Computed properties of Hf2TaTiN2 (Amm2)

This crystal was built from Hf2ZrTiN2 (Amm2; itself made from Hf2N by substitution) by replacing Zr by Ta.

Method
Structure relaxed by r2SCAN in our DFT code. Relaxed separately: the machine-learned potential PET-MAD-S 1.6.

Computing times, on virtual CPUs of a shared AMD EPYC server
Method | k-points | One run
r2SCAN (our DFT code) | 11×7×7 | 57 s on 1 CPU
r2SCAN (VASP) | 11×7×7 | not given
r2SCAN+D3(BJ) (our DFT code) | 11×7×7 | 49 s on 1 CPU
OFR2 (VASP) | 11×7×7 | not given
HSE06 (our DFT code) | 9×6×6 | 1.7 min on 4 CPUs
PET-MAD-S 1.6 | n/a | under 1 s on 1 CPU
PBEsol+DMFT (w2dynamics) | 14×8×8 | not given
One run is the wall time to compute the 6-atom cell from scratch, at fixed geometry with those k-points, plus any analysis of its bands, orbitals and charges, which differs between methods. DMFT's k-points and times are for primitive cells, which can have fewer atoms, and one run covers its bands and all the iterations of its loop.

The plasma energy is the unscreened one, from the bands' slopes on the Fermi surface, which was sampled on a fine grid of its own, and not on the k-mesh. It is not the plasmon's energy, which is shifted by transitions between bands. Among metals that have been measured, Drude fits to optical data mostly come within 10% of such values for simple and noble metals. They are up to about 40% lower for transition metals and their compounds, and lower still for strongly correlated ones. The mean over directions is a root mean square. Spin-orbit coupling can matter with Hf and Ta: in tests on metals with 5d elements, it lowered the plasma energy by 5% typically and 17% at most. The product ρλ of resistivity and mean free path follows from the Fermi surface alone, which was sampled on a fine grid of its own, and not on the k-mesh. It assumes one mean free path λ for all electrons, and gives neither ρ nor λ by itself. The smaller it is, the less resistivity a thin film's or wire's surfaces add. As a guide to real films it is rough: among metals that have been measured, fits to resistivity against thickness match it for some, and are larger for most, at times tenfold. The mean over directions is a harmonic one. Spin-orbit coupling can matter with Hf and Ta: in tests on W and Pt, it raised ρλ by 10 to 25%.

Structure
Orthorhombic, Amm2 (No. 38), with a = 3.153 Å, b = 7.557 Å, c = 7.090 Å
N 2a (0, 0, 0.992), 2b (1/2, 0, 0.506)
Ti 2b (1/2, 0, 0.800)
Ta 2b (1/2, 0, 0.203)
Hf 4d (0, 0.209, 0.500)

Properties
Property | Method and value
Formation energy (eV/atom) | r2SCAN gives −1.275, PET-MAD-S 1.6 gives −1.312
Volume per atom (Å³) | r2SCAN gives 14.08, PET-MAD-S 1.6 gives 14.04
Drude plasma energy (mean over directions), in eV | r2SCAN gives 3.87
Resistivity times mean free path, ρλ (mean over directions), in 10⁻¹⁶ Ω m² | r2SCAN gives 15.3

It has no band gap in r2SCAN, and the states at the Fermi level are mainly Hf d, Ti d and Ta d. It has none in HSE06 either. Dynamical mean-field theory (PBEsol+DMFT in w2dynamics; U = 4.6 eV and J = 0.57 eV on Ti d; a static U of 6 eV on N p) describes the paramagnet at 600 K. Such results depend on U and J, and some true Mott insulators stay metals. The paramagnet is a Fermi liquid. It has a mass enhancement of 1.0 and no large unscreened d moment.

Stability
At 0 K, PBEsol in our DFT code finds it unstable, with imaginary vibration at the zone centre (down to 28i cm⁻¹).